Relaxed structures: V5S4

Films of V5S4 with (101) faces were cut to different thicknesses. Each has the bulk's composition, and bare surfaces. The in-plane lattice was held at the bulk's, and all atoms relaxed.

V5S4 (I4/m), relaxed in r2SCAN+D3(BJ)-ATM:
{"group": "I4/m", "cell": {"a": 8.891, "c": 3.151}, "sites": [["S", "8h", 0.0636, 0.2724, 0], ["V", "2a", 0, 0, 0], ["V", "8h", 0.1204, 0.8001, 0.5]]}

The (101) surface of V5S4 (I4/m), 5.9 Å film, relaxed in r2SCAN:
18
Lattice="6.5102 -0.0029 0 -0.3823 6.499 0 0 0 18.1652" pbc="T T F"
S 4.734 2.6 6.723
V 5.373 4.895 6.848
V 1.032 6.363 6.961
S 3.361 5.923 7.209
V 5.793 0.691 7.608
S 1.271 2.055 7.714
V 3.39 1.443 8.503
S 0.278 5.133 8.655
V 5.87 3.048 8.812
V 4.491 5.594 9.354
S 3.573 3.511 9.511
V 0.843 0.702 9.662
S 2.962 0.091 10.451
V 4.95 1.452 10.557
S 0.49 2.722 10.956
V 2.818 2.282 11.204
V 4.987 3.746 11.317
S 5.627 6.042 11.442

The (101) surface of V5S4 (I4/m), 5.9 Å film, relaxed in PBEsol:
18
Lattice="6.4544 0.0001 0 -0.376 6.4434 0 0 0 18.1652" pbc="T T F"
S 4.673 2.577 6.752
V 5.333 4.854 6.856
V 1.049 6.333 6.989
S 3.34 5.86 7.251
V 5.749 0.69 7.598
S 1.251 2.055 7.746
V 3.355 1.433 8.491
S 0.281 5.091 8.654
V 5.814 3.029 8.805
V 4.461 5.544 9.36
S 3.54 3.482 9.511
V 0.843 0.697 9.674
S 2.947 0.075 10.419
V 4.903 1.439 10.567
S 0.481 2.713 10.915
V 2.772 2.24 11.177
V 4.943 3.718 11.309
S 5.603 5.996 11.413

The (101) surface of V5S4 (I4/m), 5.9 Å film, relaxed in r2SCAN+D3(BJ)-ATM:
18
Lattice="6.4811 -0.0027 0 -0.3804 6.4699 0 0 0 18.1652" pbc="T T F"
S 4.701 2.582 6.724
V 5.354 4.867 6.847
V 1.034 6.338 6.958
S 3.344 5.883 7.219
V 5.768 0.685 7.609
S 1.266 2.057 7.709
V 3.369 1.431 8.507
S 0.284 5.112 8.653
V 5.841 3.037 8.808
V 4.474 5.566 9.357
S 3.549 3.494 9.512
V 0.845 0.705 9.659
S 2.948 0.08 10.456
V 4.927 1.448 10.556
S 0.49 2.723 10.946
V 2.799 2.268 11.207
V 4.961 3.736 11.318
S 5.614 6.022 11.441

The (101) surface of V5S4 (I4/m), 8.8 Å film, relaxed in r2SCAN:
27
Lattice="6.5102 -0.0029 0 -0.3823 6.499 0 0 0 21.1048" pbc="T T F"
S 4.693 2.6 6.708
V 5.375 4.876 6.764
V 1.108 6.386 6.923
S 3.401 5.887 7.209
V 5.8 0.7 7.577
S 1.286 2.065 7.65
V 3.413 1.407 8.431
S 0.253 5.146 8.537
V 5.854 3.082 8.745
V 4.531 5.59 9.404
V 0.846 0.719 9.6
S 3.714 3.396 9.693
S 2.952 0.056 10.336
V 4.992 1.429 10.552
S 0.521 2.806 10.769
S 5.887 5.962 11.412
V 2.627 2.143 11.505
V 5.071 3.768 11.701
V 3.747 6.276 12.36
S 2.838 4.215 12.567
V 0.06 1.455 12.674
S 2.187 0.796 13.455
V 4.183 2.159 13.528
S 6.2 3.47 13.896
V 1.983 2.975 14.182
V 4.226 4.482 14.341
S 5.29 0.259 14.396

The (101) surface of V5S4 (I4/m), 8.8 Å film, relaxed in PBEsol:
27
Lattice="6.4544 0.0001 0 -0.376 6.4434 0 0 0 21.1048" pbc="T T F"
S 4.627 2.588 6.768
V 5.323 4.847 6.805
V 1.101 6.361 6.961
S 3.365 5.836 7.287
V 5.746 0.709 7.596
S 1.258 2.073 7.707
V 3.363 1.412 8.472
S 0.252 5.117 8.564
V 5.796 3.072 8.775
V 4.488 5.529 9.432
V 0.842 0.723 9.639
S 3.664 3.373 9.709
S 2.925 0.033 10.341
V 4.95 1.42 10.552
S 0.52 2.806 10.764
S 5.859 5.909 11.396
V 2.603 2.116 11.466
V 5.036 3.753 11.673
V 3.727 6.211 12.329
S 2.817 4.165 12.541
V 0.082 1.427 12.632
S 2.187 0.766 13.397
V 4.154 2.13 13.509
S 6.159 3.447 13.818
V 1.968 2.921 14.144
S 5.272 0.251 14.336
V 4.2 4.436 14.299

The (101) surface of V5S4 (I4/m), 8.8 Å film, relaxed in r2SCAN+D3(BJ)-ATM:
27
Lattice="6.4811 -0.0027 0 -0.3804 6.4699 0 0 0 21.1048" pbc="T T F"
S 4.662 2.584 6.72
V 5.355 4.849 6.774
V 1.107 6.362 6.929
S 3.382 5.849 7.229
V 5.773 0.695 7.589
S 1.279 2.068 7.656
V 3.391 1.4 8.445
S 0.258 5.125 8.546
V 5.824 3.072 8.755
V 4.51 5.561 9.415
V 0.846 0.719 9.609
S 3.684 3.383 9.695
S 2.936 0.044 10.341
V 4.97 1.423 10.552
S 0.522 2.805 10.764
S 5.875 5.933 11.409
V 2.612 2.13 11.495
V 5.049 3.756 11.69
V 3.735 6.245 12.35
S 2.82 4.194 12.558
V 0.067 1.449 12.659
S 2.179 0.781 13.449
V 4.166 2.152 13.515
S 6.176 3.468 13.875
V 1.971 2.957 14.176
V 4.203 4.467 14.331
S 5.277 0.262 14.384

The (101) surface of V5S4 (I4/m), 11.8 Å film, relaxed in r2SCAN:
36
Lattice="6.5102 -0.0029 0 -0.3823 6.499 0 0 0 24.0444" pbc="T T F"
S 4.698 2.602 6.691
V 5.386 4.876 6.753
V 1.112 6.371 6.89
S 3.41 5.901 7.178
V 5.814 0.707 7.549
S 1.303 2.053 7.626
V 3.427 1.417 8.443
S 0.285 5.128 8.515
V 5.872 3.069 8.725
V 4.544 5.574 9.331
V 0.88 0.703 9.561
S 3.707 3.423 9.651
S 2.976 -0.002 10.332
V 4.991 1.422 10.513
S 0.563 2.762 10.736
S 5.843 5.96 11.348
V 2.7 2.138 11.379
V 5.101 3.762 11.61
V 3.741 6.312 12.434
V 0.015 1.44 12.665
S 2.999 4.114 12.696
S 2.152 0.816 13.309
V 4.233 2.153 13.531
S 6.248 3.577 13.712
S 5.517 0.152 14.394
V 1.834 2.875 14.483
V 4.298 4.5 14.713
V 3.352 0.506 15.319
S 2.047 4.949 15.53
V 5.798 2.158 15.602
S 1.412 1.525 16.418
V 3.411 2.868 16.495
S 5.433 4.173 16.866
V 1.22 3.706 17.155
V 3.456 5.198 17.292
S 4.526 0.973 17.353

The (101) surface of V5S4 (I4/m), 11.8 Å film, relaxed in PBEsol:
36
Lattice="6.4544 0.0001 0 -0.376 6.4434 0 0 0 24.0444" pbc="T T F"
S 4.623 2.594 6.773
V 5.326 4.851 6.812
V 1.101 6.358 6.959
S 3.365 5.85 7.282
V 5.75 0.719 7.59
S 1.264 2.068 7.711
V 3.368 1.423 8.491
S 0.27 5.107 8.562
V 5.803 3.067 8.775
V 4.489 5.527 9.393
V 0.862 0.713 9.627
S 3.651 3.4 9.696
S 2.568 6.443 10.365
V 4.945 1.419 10.545
S 0.543 2.777 10.754
V 2.643 2.125 11.399
S 5.818 5.921 11.362
V 5.051 3.761 11.627
V 3.72 6.232 12.417
V 0.049 1.424 12.645
S 2.953 4.072 12.683
S 2.15 0.772 13.29
V 4.202 2.13 13.499
S 6.203 3.55 13.68
S 5.496 0.149 14.349
V 1.83 2.836 14.417
V 4.282 4.465 14.651
V 3.344 0.482 15.27
S 2.046 4.885 15.483
V 5.779 2.126 15.553
S 1.429 1.48 16.333
V 3.397 2.83 16.454
S 5.406 4.143 16.763
V 1.216 3.634 17.086
V 3.445 5.141 17.232
S 4.524 0.955 17.271

The (101) surface of V5S4 (I4/m), 11.8 Å film, relaxed in r2SCAN+D3(BJ)-ATM:
36
Lattice="6.4811 -0.0027 0 -0.3804 6.4699 0 0 0 24.0444" pbc="T T F"
S 4.667 2.585 6.708
V 5.365 4.849 6.767
V 1.108 6.347 6.903
S 3.389 5.861 7.206
V 5.785 0.701 7.566
S 1.294 2.055 7.64
V 3.405 1.409 8.46
S 0.288 5.107 8.53
V 5.842 3.058 8.739
V 4.521 5.546 9.349
V 0.877 0.704 9.576
S 3.679 3.409 9.662
S 2.579 6.46 10.344
V 4.968 1.417 10.524
S 0.559 2.763 10.74
V 2.68 2.129 11.383
S 5.83 5.933 11.354
V 5.077 3.751 11.614
V 3.726 6.278 12.43
V 0.022 1.433 12.661
S 2.973 4.096 12.691
S 2.143 0.799 13.304
V 4.215 2.143 13.52
S 6.224 3.569 13.701
S 5.504 0.15 14.383
V 1.825 2.858 14.468
V 4.282 4.483 14.695
V 3.342 0.502 15.306
S 2.034 4.925 15.514
V 5.779 2.151 15.584
S 1.408 1.507 16.404
V 3.398 2.858 16.478
S 5.414 4.169 16.838
V 1.214 3.685 17.141
S 4.517 0.974 17.336
V 3.438 5.18 17.277
